Relaxed structures: Cd2ZnTe3

One point defect at a time was put into Cd2ZnTe3: Zn vacancy; Cu interstitial. The perfect cell has 36 atoms. Its lattice was held, and the atoms relaxed.

Cd2ZnTe3 (P1), relaxed in r2SCAN:
36
Lattice="4.2909 -3.1989 8.5882 -2.8838 6.3978 8.5998 -7.1747 -9.5967 0.0116" pbc="T T T"
Te -5.038 -5.762 0.827
Te -0.612 0.447 2.194
Zn -5.721 -10.665 2.925
Zn -5.721 -4.267 2.925
Te -3.704 -2.681 3.653
Cd -1.442 -4.265 4.3
Cd -1.442 2.133 4.3
Te 0.821 -2.682 4.947
Te -6.354 -5.881 4.959
Zn -4.338 -7.466 5.686
Zn -4.338 -1.068 5.686
Te -2.272 -5.95 6.407
Te -2.272 0.448 6.407
Cd -7.174 -4.269 7.139
Cd 0 -1.07 7.128
Te -5.021 -8.961 7.784
Te -5.021 -2.564 7.784
Cd -2.884 -10.653 8.6
Cd -2.884 -4.255 8.6
Cd -2.884 2.143 8.6
Te -7.922 -5.762 9.427
Te -0.747 -2.564 9.415
Cd -5.768 -7.468 10.071
Cd 1.407 -4.269 10.06
Cd -5.768 -1.07 10.071
Te -3.496 -5.951 10.793
Te -3.496 0.447 10.793
Zn -1.43 -1.068 11.514
Te 0.586 0.517 12.241
Te -6.588 -2.681 12.253
Cd -4.326 -4.265 12.9
Te -2.063 -2.682 13.547
Zn -0.047 2.131 14.274
Te -5.156 -5.95 15.006
Cd -2.884 -1.07 15.728
Te -0.73 0.635 16.373

Cd2ZnTe3 (P1), relaxed in PBEsol:
36
Lattice="4.2502 -3.1679 8.5081 -2.8544 6.3359 8.5186 -7.1046 -9.5038 0.0105" pbc="T T T"
Te -4.99 -5.709 0.816
Te -0.609 0.445 2.171
Zn -5.666 -10.562 2.896
Zn -5.666 -4.226 2.896
Te -3.665 -2.655 3.616
Cd -1.427 -4.223 4.259
Cd -1.427 2.113 4.259
Te -6.294 -5.824 4.913
Te 0.811 -2.656 4.902
Zn -4.293 -7.393 5.633
Zn -4.293 -1.058 5.633
Te -2.246 -5.89 6.348
Te -2.246 0.446 6.348
Cd -7.103 -4.228 7.073
Cd 0.002 -1.061 7.062
Te -4.97 -8.877 7.713
Te -4.97 -2.541 7.713
Cd -2.855 -10.55 8.519
Cd -2.855 -4.214 8.519
Cd -2.855 2.122 8.519
Te -7.844 -5.709 9.334
Te -0.739 -2.541 9.324
Cd -5.711 -7.396 9.974
Cd 1.394 -4.228 9.964
Cd -5.711 -1.06 9.974
Te -3.463 -5.891 10.69
Te -3.463 0.445 10.69
Zn -1.415 -1.058 11.404
Te -6.519 -2.655 12.135
Te 0.585 0.513 12.125
Cd -4.282 -4.223 12.778
Te -2.043 -2.656 13.421
Zn -0.043 2.11 14.141
Te -5.1 -5.89 14.867
Cd -2.853 -1.061 15.581
Te -0.72 0.627 16.221

A neutral Zn vacancy in Cd2ZnTe3 (P1), 36-atom cell, relaxed in r2SCAN:
35
Lattice="4.2909 -3.1989 8.5882 -2.8838 6.3978 8.5998 -7.1747 -9.5967 0.0116" pbc="T T T"
Te -0.47 0.361 2.212
Zn -5.715 -4.263 2.928
Te -3.678 -2.675 3.643
Cd -1.432 2.091 4.19
Cd -1.363 -4.219 4.341
Te 0.891 -2.627 4.84
Te -6.36 -5.89 4.955
Zn -4.309 -7.498 5.629
Zn -4.329 -1.081 5.692
Te -2.268 -5.941 6.404
Te -2.247 0.449 6.376
Cd 0.022 -1.141 7.055
Cd -7.21 -4.329 7.188
Te -5.045 -8.951 7.765
Te -5.046 -2.564 7.797
Cd -2.904 -4.259 8.617
Cd -2.796 2.171 8.59
Cd -2.963 -10.692 8.66
Te -0.764 -8.978 9.418
Te -0.745 -2.561 9.402
Te -7.96 -5.693 9.515
Cd -5.832 -7.432 10.043
Cd 1.479 -4.186 10.083
Cd -5.788 -1.103 10.145
Te -3.518 -5.95 10.816
Te -3.499 0.463 10.788
Zn -1.43 -1.052 11.506
Te -6.688 -2.737 12.232
Te 0.588 0.529 12.243
Cd -4.392 -4.203 12.9
Te -2.062 -2.683 13.545
Zn -0.111 2.155 14.307
Te -5.162 -5.948 15.012
Cd -2.886 -1.074 15.739
Te -0.721 0.618 16.404

A neutral Zn vacancy in Cd2ZnTe3 (P1), 36-atom cell, relaxed in PBEsol:
35
Lattice="4.2502 -3.1679 8.5081 -2.8544 6.3359 8.5186 -7.1046 -9.5038 0.0105" pbc="T T T"
Te -5.007 -5.73 0.825
Te -0.414 0.321 2.21
Zn -5.662 -4.224 2.909
Te -3.635 -2.645 3.607
Cd -1.412 2.062 4.141
Cd -1.339 -4.169 4.299
Te 0.895 -2.563 4.742
Te -6.303 -5.837 4.923
Zn -4.263 -7.442 5.569
Zn -4.285 -1.066 5.644
Te -2.241 -5.885 6.334
Te -2.219 0.456 6.324
Cd 0.026 -1.135 6.974
Cd -7.145 -4.294 7.14
Te -4.992 -8.872 7.7
Te -4.996 -2.545 7.73
Cd -2.869 -4.224 8.532
Cd -2.765 2.167 8.516
Cd -2.932 -10.6 8.592
Te -0.725 -2.542 9.302
Te -7.904 -5.6 9.478
Cd -5.788 -7.347 9.939
Cd 1.484 -4.139 9.992
Cd -5.734 -1.107 10.061
Te -3.489 -5.89 10.714
Te -3.472 0.461 10.68
Zn -1.414 -1.041 11.388
Te -6.674 -2.753 12.096
Te 0.592 0.524 12.12
Cd -4.36 -4.152 12.772
Te -2.048 -2.656 13.415
Zn -0.111 2.147 14.157
Te -5.106 -5.885 14.872
Cd -2.855 -1.066 15.595
Te -0.712 0.621 16.244

A neutral Cu interstitial in Cd2ZnTe3 (P1), 36-atom cell, relaxed in r2SCAN:
37
Lattice="4.2909 -3.1989 8.5882 -2.8838 6.3978 8.5998 -7.1747 -9.5967 0.0116" pbc="T T T"
Te -5.025 -5.807 0.796
Te -0.622 0.367 2.187
Cu -6.61 -6.913 2.571
Zn -5.749 -4.297 2.921
Te -3.734 -2.745 3.651
Cd -1.474 -4.33 4.284
Cd -1.548 2.067 4.335
Te 0.781 -2.757 4.948
Te -6.373 -5.938 4.996
Zn -4.337 -7.555 5.678
Zn -4.371 -1.134 5.672
Te -2.317 -6.002 6.395
Te -2.31 0.367 6.411
Cd -0.027 -1.143 7.108
Cd -7.254 -4.279 7.215
Te -5.075 -9.014 7.768
Te -5.045 -2.637 7.762
Cd -2.939 -10.705 8.494
Cd -2.905 -4.316 8.595
Cd -2.908 2.062 8.601
Te -0.797 -2.6 9.401
Te -0.782 3.75 9.429
Cd 1.301 -4.339 10.035
Cd -5.788 -7.538 10.069
Cd -5.761 -1.159 10.053
Te -3.526 -6.017 10.779
Te -3.527 0.381 10.794
Zn -1.463 -1.128 11.508
Zn -1.427 5.232 11.53
Te -6.616 -2.745 12.236
Te 0.534 0.467 12.234
Cd -4.343 -4.316 12.872
Te -2.085 -2.753 13.523
Zn -0.096 2.058 14.275
Te -5.202 -6.012 14.963
Cd -2.891 -1.063 15.622
Te -0.739 0.577 16.384

A neutral Cu interstitial in Cd2ZnTe3 (P1), 36-atom cell, relaxed in PBEsol:
37
Lattice="4.2502 -3.1679 8.5081 -2.8544 6.3359 8.5186 -7.1046 -9.5038 0.0105" pbc="T T T"
Te -4.969 -5.749 0.775
Te -0.622 0.359 2.161
Cu -6.528 -6.849 2.556
Zn -5.696 -4.27 2.892
Te -3.697 -2.723 3.612
Cd -1.46 -4.288 4.24
Cd -1.52 2.049 4.289
Te 0.771 -2.732 4.902
Te -6.31 -5.877 4.964
Zn -4.293 -7.485 5.628
Zn -4.324 -1.124 5.617
Te -2.294 -5.936 6.336
Te -2.28 0.366 6.347
Cd -0.024 -1.132 7.041
Cd -7.191 -4.23 7.151
Te -5.021 -8.932 7.702
Te -4.991 -2.617 7.689
Cd -2.902 -10.6 8.428
Cd -2.877 -4.279 8.52
Cd -2.878 2.037 8.516
Te -0.795 -2.573 9.308
Te -0.776 3.707 9.336
Cd 1.281 -4.295 9.94
Cd -5.73 -7.465 9.974
Cd -5.706 -1.147 9.951
Te -3.493 -5.959 10.68
Te -3.494 0.378 10.689
Zn -1.447 -1.115 11.402
Zn -1.415 5.18 11.419
Te -6.553 -2.713 12.114
Te 0.537 0.463 12.12
Cd -4.305 -4.269 12.748
Te -2.066 -2.727 13.397
Zn -0.092 2.037 14.143
Te -5.152 -5.944 14.823
Cd -2.86 -1.045 15.468
Te -0.726 0.57 16.236
